Relaxed structures: W3MoS8

In W3MoS8, one Mo atom in 4 was replaced by Fe or Sb. All runs used one cell of 48 atoms, in which the atoms and the lattice relaxed.

Fe substituting for Mo in W3MoS8 (Imm2), 1 in 4, spin-polarized, relaxed in PBE+D3(BJ):
48
Lattice="6.3214 0.0002 -5.4465 6.3214 -0.0002 5.4465 -1.5804 -12.0948 -2.7227" pbc="T T T"
S 4.738 -7.627 -6.358
S 1.599 -10.507 -4.55
S 7.942 -10.593 -4.483
S 4.723 -10.507 -4.55
W 4.741 -6.051 -4.54
W 7.901 -6.043 -4.538
S 3.159 -7.623 -3.631
S 6.324 -7.623 -3.634
S 3.163 -4.473 -3.634
S 6.317 -4.471 -3.634
W 6.353 0 -3.621
S 9.482 -10.622 -1.941
S 0.013 -10.517 -1.799
S 3.161 -10.532 -1.791
S 6.309 -10.517 -1.799
W -0.001 -6.051 -1.815
W 3.161 -6.047 -1.814
W 6.321 -6.047 -1.816
W 9.482 -6.048 -1.816
S 3.18 -1.587 -1.827
S 6.303 -1.587 -1.827
S 9.522 -1.502 -1.76
Fe 11.062 0 -0.991
S 1.581 -7.624 -0.905
S 4.741 -7.622 -0.906
S 7.902 -7.624 -0.911
S 1.578 -4.472 -0.912
S 4.741 -4.472 -0.909
S 7.902 -4.472 -0.91
S 11.063 -4.478 -0.91
Mo 1.641 0 -0.89
Mo 4.741 0 -0.917
Mo 7.841 0 -0.89
S 11.063 -1.473 0.782
W 4.741 -6.044 0.909
W 7.902 -6.048 0.908
S 1.593 -1.578 0.924
S 4.741 -1.563 0.932
S 7.89 -1.578 0.924
S 4.701 -10.593 0.964
S 3.16 -7.618 1.812
S 6.32 -7.623 1.811
S 3.16 -4.467 1.817
S 6.323 -4.471 1.818
W 3.147 0 1.832
W 6.336 0 1.833
W 9.451 0 1.825
S 6.282 -1.502 3.687

Sb substituting for Mo in W3MoS8 (Imm2), 1 in 4, spin-polarized, relaxed in PBE+D3(BJ):
48
Lattice="6.3831 0.0004 -5.5309 6.3831 -0.0001 5.531 -1.596 -12.0597 -2.765" pbc="T T T"
S 4.788 -7.588 -6.45
S 7.849 -10.498 -4.713
S 1.629 -10.463 -4.566
S 4.754 -10.463 -4.566
W 4.787 -6.026 -4.608
W 7.978 -6.032 -4.609
S 4.788 -1.57 -4.444
S 3.192 -7.588 -3.685
S 6.381 -7.59 -3.688
S 3.19 -4.467 -3.684
S 6.385 -4.469 -3.685
W 6.41 0 -3.582
S -0.064 -10.493 -1.879
S 6.447 -10.493 -1.879
S 9.445 -1.561 -1.948
S 3.191 -10.52 -1.824
W 0 -6.028 -1.844
W 3.192 -6.03 -1.842
W 6.383 -6.03 -1.843
W 9.574 -6.03 -1.844
S 3.225 -1.597 -1.801
S 6.35 -1.597 -1.801
S 9.575 -10.49 -1.678
S 1.593 -7.592 -0.923
S 4.788 -7.593 -0.922
S 7.979 -7.591 -0.919
S 1.596 -4.469 -0.921
S 4.788 -4.471 -0.918
S 7.979 -4.469 -0.922
S 11.169 -4.464 -0.922
Mo 1.684 0 -0.94
Mo 4.787 0 -0.916
Mo 7.891 0 -0.94
Sb 11.171 0 -0.911
S 4.917 -10.498 0.818
W 4.787 -6.033 0.922
W 7.979 -6.029 0.923
S 1.532 -1.567 0.886
S 8.043 -1.567 0.886
S 4.788 -1.539 0.941
S 3.191 -7.595 1.844
S 6.384 -7.59 1.844
S 3.19 -4.471 1.843
S 6.383 -4.468 1.842
W 3.104 0 1.752
W 6.471 0 1.752
W 9.548 0 1.948
S 6.513 -1.562 3.583
